Relaxed structures: Al2B3N4P

The amount of Si in Al2B3N4P was varied, by putting it in place of one B atom (site 1 of 3) in cells of 50 and 20 atoms. In each cell the atoms and the lattice relaxed.

Al2B3N4P (Imm2), relaxed in vdW-DF-cx (VASP):
{"group": "Imm2", "cell": {"a": 2.9, "b": 2.908, "c": 20.941}, "sites": [["Al", "2b", 0, 0.5, 0.2018], ["Al", "2b", 0, 0.5, 0.5912], ["B", "2b", 0, 0.5, 0.414], ["B", "2b", 0, 0.5, 0.7978], ["B", "2b", 0, 0.5, 0.9954], ["N", "2a", 0, 0, 0.0354], ["N", "2a", 0, 0, 0.2571], ["N", "2a", 0, 0, 0.455], ["N", "2a", 0, 0, 0.6464], ["P", "2a", 0, 0, 0.8559]]}

Al2B3N4P (Imm2), relaxed in PBEsol (SIESTA):
{"group": "Imm2", "cell": {"a": 2.896, "b": 2.904, "c": 20.959}, "sites": [["Al", "2a", 0, 0, 0.2017], ["Al", "2a", 0, 0, 0.5911], ["B", "2a", 0, 0, 0.4146], ["B", "2a", 0, 0, 0.7973], ["B", "2a", 0, 0, 0.9954], ["N", "2b", 0, 0.5, 0.0352], ["N", "2b", 0, 0.5, 0.2572], ["N", "2b", 0, 0.5, 0.4551], ["N", "2b", 0, 0.5, 0.6463], ["P", "2b", 0, 0.5, 0.856]]}

Si substituting for B (site 1 of 3) in Al2B3N4P (Imm2), 6.67% Si, relaxed in PBE (Quantum ESPRESSO):
50
Lattice="0 5.8493 2.941 0 2.9199 -5.8726 -10.5392 4.3846 -1.4658" pbc="T T T"
B -4.267 5.824 -5.875
Al -8.56 8.793 -5.851
N -9.746 7.303 -5.777
Al -6.283 4.378 -4.406
B -1.852 4.401 -4.354
N -7.426 5.845 -4.402
P -3.069 5.845 -4.402
Al -6.283 7.311 -4.398
N -7.438 8.772 -4.39
B -0.097 2.922 -2.873
N -5.115 4.388 -2.936
N -0.956 4.37 -2.924
B -0.102 5.795 -2.935
Al -8.559 5.876 -2.947
B -4.267 5.865 -2.929
N -1 7.189 -2.936
N -9.798 7.311 -2.919
N -5.108 7.314 -2.928
Al -8.586 8.769 -2.932
B -4.257 8.769 -2.932
Si -0.118 8.769 -2.932
N -9.798 10.228 -2.944
N -5.108 10.224 -2.935
Al -8.559 11.662 -2.916
B -1.856 1.48 -1.512
P -3.058 2.933 -1.475
Al -6.291 4.385 -1.466
B -1.833 4.385 -1.466
N -7.45 5.843 -1.464
P -3.058 5.836 -1.456
Al -6.288 7.306 -1.464
N -7.438 8.767 -1.474
P -3.042 8.772 -1.462
B -1.856 7.29 -1.42
B -0.097 5.847 -0.059
N -9.746 10.235 -0.086
N -1 1.58 0.004
B -0.102 2.975 0.004
N -5.115 4.381 0.005
N -0.956 4.399 -0.007
B -4.268 5.836 0.006
N -9.794 7.309 0.005
N -5.111 7.309 0.005
N -0.96 7.309 0.005
Al -8.56 8.745 -0.012
B -4.268 8.782 0.003
B -1.852 4.368 1.423
P -3.042 5.847 1.471
Al -6.288 7.313 1.473
N -7.45 8.775 1.473

Si substituting for B (site 1 of 3) in Al2B3N4P (Imm2), 6.67% Si, relaxed in vdW-DF-cx (VASP):
50
Lattice="0 5.8308 2.9319 0 2.9114 -5.8556 -10.5006 4.3711 -1.4619" pbc="T T T"
B -4.258 5.807 -5.858
N -9.708 7.281 -5.762
Al -8.529 8.766 -5.835
Al -6.262 4.364 -4.393
N -7.4 5.827 -4.39
P -3.058 5.827 -4.39
Al -6.262 7.289 -4.386
N -7.412 8.745 -4.377
B -1.84 4.388 -4.343
B -0.095 2.912 -2.865
N -5.101 4.375 -2.928
N -0.949 4.354 -2.916
B -4.258 5.846 -2.921
B -0.097 5.775 -2.928
Al -8.528 5.858 -2.939
N -0.994 7.166 -2.928
N -9.759 7.288 -2.909
N -5.095 7.292 -2.92
Al -8.555 8.742 -2.924
B -4.248 8.742 -2.924
Si -0.116 8.742 -2.924
N -9.759 10.196 -2.939
N -5.095 10.192 -2.927
Al -8.528 11.627 -2.909
B -1.843 1.476 -1.505
P -3.047 2.924 -1.471
Al -6.27 4.371 -1.462
B -1.82 4.371 -1.462
N -7.424 5.825 -1.46
P -3.047 5.818 -1.453
Al -6.267 7.283 -1.46
N -7.412 8.74 -1.47
P -3.03 8.744 -1.459
B -1.843 7.267 -1.419
B -0.095 5.83 -0.059
N -9.708 10.204 -0.086
N -0.994 1.576 0.004
B -0.097 2.967 0.004
N -5.101 4.367 0.004
N -0.949 4.388 -0.008
B -4.257 5.819 0.006
N -9.756 7.287 0.004
N -5.097 7.287 0.004
N -0.952 7.287 0.004
Al -8.529 8.718 -0.013
B -4.257 8.754 0.002
B -1.84 4.355 1.419
P -3.03 5.829 1.467
Al -6.267 7.29 1.468
N -7.424 8.748 1.468

Si substituting for B (site 1 of 3) in Al2B3N4P (Imm2), 6.67% Si, relaxed in PBEsol (SIESTA):
50
Lattice="0 5.8242 2.9287 0 2.9074 -5.8481 -10.506 4.3658 -1.4597" pbc="T T T"
B -4.271 5.802 -5.851
Al -8.535 8.755 -5.827
N -9.715 7.271 -5.749
Al -6.267 4.359 -4.387
N -7.405 5.82 -4.384
P -3.059 5.82 -4.384
Al -6.267 7.28 -4.38
N -7.417 8.734 -4.371
B -1.827 4.383 -4.341
B -0.096 2.908 -2.862
N -0.946 4.348 -2.912
N -5.102 4.369 -2.924
B -4.271 5.837 -2.917
B -0.095 5.766 -2.924
Al -8.534 5.852 -2.934
N -0.995 7.154 -2.924
N -9.767 7.279 -2.902
N -5.097 7.282 -2.916
Al -8.562 8.732 -2.919
B -4.262 8.732 -2.919
Si -0.117 8.732 -2.919
N -9.767 10.184 -2.937
N -5.097 10.181 -2.923
Al -8.534 11.612 -2.904
B -1.831 1.475 -1.499
P -3.048 2.922 -1.469
Al -6.274 4.366 -1.46
B -1.807 4.366 -1.46
N -7.429 5.818 -1.457
P -3.048 5.81 -1.45
Al -6.271 7.274 -1.457
N -7.417 8.729 -1.468
P -3.03 8.733 -1.458
B -1.831 7.257 -1.42
B -0.096 5.824 -0.057
N -9.715 10.192 -0.09
N -0.995 1.578 0.005
B -0.095 2.965 0.005
N -5.102 4.362 0.005
N -0.946 4.384 -0.007
B -4.269 5.813 0.007
N -9.765 7.278 0.005
N -5.098 7.278 0.005
N -0.949 7.278 0.005
Al -8.535 8.708 -0.012
B -4.269 8.743 0.002
B -1.827 4.349 1.421
P -3.03 5.822 1.467
Al -6.271 7.282 1.467
N -7.429 8.738 1.466

Si substituting for B (site 1 of 3) in Al2B3N4P (Imm2), 16.7% Si, relaxed in PBE (Quantum ESPRESSO):
20
Lattice="0 -2.9765 2.974 0 2.9771 2.9746 -10.4924 1.4886 1.4873" pbc="T T T"
P -3.052 0.001 1.466
Al -6.229 1.489 1.487
B -1.88 1.489 1.487
N -5.089 -1.483 2.972
N -1.005 -1.368 2.974
Al -8.497 0 2.974
B -4.24 0 2.974
B -0.101 0 2.974
N -1.005 1.368 2.974
N -5.089 1.484 2.977
Al -8.498 2.977 2.975
B -4.264 2.977 2.975
Si -0.139 2.977 2.975
N -9.697 1.489 3.057
N -7.387 -0.009 4.462
P -3.052 0 4.482
Al -6.242 1.489 4.462
B -1.88 1.489 4.462
N -7.387 2.987 4.461
N -9.697 1.489 5.866

Si substituting for B (site 1 of 3) in Al2B3N4P (Imm2), 16.7% Si, relaxed in vdW-DF-cx (VASP):
20
Lattice="0 -2.9666 2.9646 0 2.9669 2.965 -10.4543 1.4835 1.4825" pbc="T T T"
P -3.042 0.001 1.461
Al -6.21 1.483 1.482
B -1.868 1.483 1.482
N -5.075 -1.478 2.962
N -0.999 -1.364 2.965
Al -8.465 0 2.965
B -4.231 0 2.965
B -0.096 0 2.965
N -0.999 1.364 2.965
N -9.659 1.483 3.047
N -5.075 1.478 2.968
Al -8.467 2.967 2.965
B -4.256 2.967 2.965
Si -0.132 2.967 2.965
N -7.361 -0.01 4.448
Al -6.223 1.484 4.447
B -1.868 1.484 4.447
N -7.361 2.977 4.446
P -3.042 0 4.468
N -9.659 1.484 5.847

Si substituting for B (site 1 of 3) in Al2B3N4P (Imm2), 16.7% Si, relaxed in PBEsol (SIESTA):
20
Lattice="0 -2.9622 2.961 0 2.9623 2.9611 -10.4662 1.4811 1.4805" pbc="T T T"
P -3.045 0.001 1.459
Al -6.219 1.481 1.481
B -1.856 1.481 1.481
N -5.08 -1.475 2.958
N -1 -1.362 2.961
Al -8.477 0 2.961
B -4.246 0 2.961
B -0.092 0 2.961
N -1 1.362 2.961
N -9.671 1.481 3.048
N -5.08 1.475 2.964
Al -8.479 2.962 2.961
B -4.273 2.962 2.961
Si -0.128 2.962 2.961
N -7.371 -0.01 4.443
Al -6.233 1.481 4.442
B -1.857 1.481 4.442
N -7.371 2.973 4.441
P -3.045 0 4.463
N -9.671 1.481 5.835
